Relaxed structures: PbCdTe2

In PbCdTe2, every Pb atom was replaced by Zn, Sn or Hg. Each began in the structure of PbCdTe2, and the atoms and the lattice relaxed within its symmetry.

PbCdTe2 (P3m1), relaxed in rVV10 (our DFT code):
{"group": "P3m1", "cell": {"a": 4.501, "c": 16.208}, "sites": [["Cd", "1a", 0, 0, 0.6768], ["Cd", "1b", "1/3", "2/3", 0.1558], ["Pb", "1a", 0, 0, 0.4374], ["Pb", "1b", "1/3", "2/3", 0.9193], ["Te", "1b", "1/3", "2/3", 0.3311], ["Te", "1b", "1/3", "2/3", 0.5939], ["Te", "1c", "2/3", "1/3", 0.0781], ["Te", "1c", "2/3", "1/3", 0.8076]]}

PbCdTe2 (P3m1), relaxed in vdW-DF3-opt1 (Quantum ESPRESSO):
{"group": "P3m1", "cell": {"a": 4.399, "c": 15.855}, "sites": [["Cd", "1a", 0, 0, 0.6798], ["Cd", "1b", "1/3", "2/3", 0.1563], ["Pb", "1a", 0, 0, 0.4404], ["Pb", "1b", "1/3", "2/3", 0.9198], ["Te", "1b", "1/3", "2/3", 0.3316], ["Te", "1b", "1/3", "2/3", 0.5926], ["Te", "1c", "2/3", "1/3", 0.0744], ["Te", "1c", "2/3", "1/3", 0.8051]]}

ZnCdTe2 (P3m1), unstable to distortion according to a learned potential, relaxed in rVV10 (our DFT code):
{"group": "P3m1", "cell": {"a": 4.496, "c": 16.224}, "sites": [["Cd", "1a", 0, 0, 0.666], ["Cd", "1b", "1/3", "2/3", 0.1647], ["Te", "1b", "1/3", "2/3", 0.3516], ["Te", "1b", "1/3", "2/3", 0.6048], ["Te", "1c", "2/3", "1/3", 0.1013], ["Te", "1c", "2/3", "1/3", 0.8442], ["Zn", "1a", 0, 0, 0.3847], ["Zn", "1b", "1/3", "2/3", 0.8827]]}

ZnCdTe2 (P3m1), unstable to distortion according to a learned potential, relaxed in vdW-DF3-opt1 (Quantum ESPRESSO):
{"group": "P3m1", "cell": {"a": 4.414, "c": 15.784}, "sites": [["Cd", "1a", 0, 0, 0.6696], ["Cd", "1b", "1/3", "2/3", 0.1651], ["Te", "1b", "1/3", "2/3", 0.3518], ["Te", "1b", "1/3", "2/3", 0.6048], ["Te", "1c", "2/3", "1/3", 0.0989], ["Te", "1c", "2/3", "1/3", 0.8407], ["Zn", "1a", 0, 0, 0.387], ["Zn", "1b", "1/3", "2/3", 0.8822]]}

ZnCdTe2 (P3m1), unstable to distortion according to a learned potential, relaxed in r2SCAN+rVV10 (our DFT code):
{"group": "P3m1", "cell": {"a": 4.433, "c": 16.201}, "sites": [["Cd", "1a", 0, 0, 0.6666], ["Cd", "1b", "1/3", "2/3", 0.1661], ["Te", "1b", "1/3", "2/3", 0.3516], ["Te", "1b", "1/3", "2/3", 0.6083], ["Te", "1c", "2/3", "1/3", 0.1055], ["Te", "1c", "2/3", "1/3", 0.8456], ["Zn", "1a", 0, 0, 0.3785], ["Zn", "1b", "1/3", "2/3", 0.8778]]}

SnCdTe2 (P3m1), relaxed in rVV10 (our DFT code):
{"group": "P3m1", "cell": {"a": 4.46, "c": 16.174}, "sites": [["Cd", "1a", 0, 0, 0.6758], ["Cd", "1b", "1/3", "2/3", 0.1559], ["Sn", "1a", 0, 0, 0.4363], ["Sn", "1b", "1/3", "2/3", 0.9183], ["Te", "1b", "1/3", "2/3", 0.3332], ["Te", "1b", "1/3", "2/3", 0.5924], ["Te", "1c", "2/3", "1/3", 0.0773], ["Te", "1c", "2/3", "1/3", 0.8108]]}

SnCdTe2 (P3m1), relaxed in vdW-DF3-opt1 (Quantum ESPRESSO):
{"group": "P3m1", "cell": {"a": 4.338, "c": 15.783}, "sites": [["Cd", "1a", 0, 0, 0.6806], ["Cd", "1b", "1/3", "2/3", 0.157], ["Sn", "1a", 0, 0, 0.4412], ["Sn", "1b", "1/3", "2/3", 0.9198], ["Te", "1b", "1/3", "2/3", 0.3336], ["Te", "1b", "1/3", "2/3", 0.5893], ["Te", "1c", "2/3", "1/3", 0.0713], ["Te", "1c", "2/3", "1/3", 0.8073]]}

SnCdTe2 (P3m1), relaxed in r2SCAN+rVV10 (our DFT code):
{"group": "P3m1", "cell": {"a": 4.375, "c": 15.94}, "sites": [["Cd", "1a", 0, 0, 0.6758], ["Cd", "1b", "1/3", "2/3", 0.156], ["Sn", "1a", 0, 0, 0.4366], ["Sn", "1b", "1/3", "2/3", 0.9183], ["Te", "1b", "1/3", "2/3", 0.3328], ["Te", "1b", "1/3", "2/3", 0.5925], ["Te", "1c", "2/3", "1/3", 0.0773], ["Te", "1c", "2/3", "1/3", 0.8105]]}

HgCdTe2 (P3m1), unstable to distortion according to a learned potential, relaxed in rVV10 (our DFT code):
{"group": "P3m1", "cell": {"a": 4.371, "c": 15.592}, "sites": [["Cd", "1a", 0, 0, 0.6913], ["Cd", "1b", "1/3", "2/3", 0.1585], ["Hg", "1a", 0, 0, 0.4417], ["Hg", "1b", "1/3", "2/3", 0.9212], ["Te", "1b", "1/3", "2/3", 0.3395], ["Te", "1b", "1/3", "2/3", 0.5793], ["Te", "1c", "2/3", "1/3", 0.0683], ["Te", "1c", "2/3", "1/3", 0.8001]]}

HgCdTe2 (P3m1), unstable to distortion according to a learned potential, relaxed in vdW-DF3-opt1 (Quantum ESPRESSO):
{"group": "P3m1", "cell": {"a": 4.246, "c": 15.377}, "sites": [["Cd", "1a", 0, 0, 0.6924], ["Cd", "1b", "1/3", "2/3", 0.1591], ["Hg", "1a", 0, 0, 0.4455], ["Hg", "1b", "1/3", "2/3", 0.9232], ["Te", "1b", "1/3", "2/3", 0.3391], ["Te", "1b", "1/3", "2/3", 0.5769], ["Te", "1c", "2/3", "1/3", 0.064], ["Te", "1c", "2/3", "1/3", 0.7997]]}

HgCdTe2 (P3m1), held on the lattice of PbCdTe2, relaxed in rVV10 (our DFT code):
{"group": "P3m1", "cell": {"a": 4.503, "c": 16.199}, "sites": [["Cd", "1a", 0, 0, 0.6697], ["Cd", "1b", "1/3", "2/3", 0.16], ["Hg", "1a", 0, 0, 0.4111], ["Hg", "1b", "1/3", "2/3", 0.8994], ["Te", "1b", "1/3", "2/3", 0.344], ["Te", "1b", "1/3", "2/3", 0.599], ["Te", "1c", "2/3", "1/3", 0.0909], ["Te", "1c", "2/3", "1/3", 0.8259]]}

HgCdTe2 (P3m1), held on the lattice of PbCdTe2, relaxed in vdW-DF3-opt1 (Quantum ESPRESSO):
{"group": "P3m1", "cell": {"a": 4.402, "c": 15.846}, "sites": [["Cd", "1a", 0, 0, 0.6792], ["Cd", "1b", "1/3", "2/3", 0.1612], ["Hg", "1a", 0, 0, 0.4223], ["Hg", "1b", "1/3", "2/3", 0.9021], ["Te", "1b", "1/3", "2/3", 0.3445], ["Te", "1b", "1/3", "2/3", 0.5936], ["Te", "1c", "2/3", "1/3", 0.0837], ["Te", "1c", "2/3", "1/3", 0.8133]]}

HgCdTe2 (P3m1), held on the lattice of PbCdTe2, relaxed in r2SCAN+rVV10 (our DFT code):
{"group": "P3m1", "cell": {"a": 4.425, "c": 15.981}, "sites": [["Cd", "1a", 0, 0, 0.6685], ["Cd", "1b", "1/3", "2/3", 0.1597], ["Hg", "1a", 0, 0, 0.4048], ["Hg", "1b", "1/3", "2/3", 0.8977], ["Te", "1b", "1/3", "2/3", 0.344], ["Te", "1b", "1/3", "2/3", 0.6016], ["Te", "1c", "2/3", "1/3", 0.0934], ["Te", "1c", "2/3", "1/3", 0.8303]]}
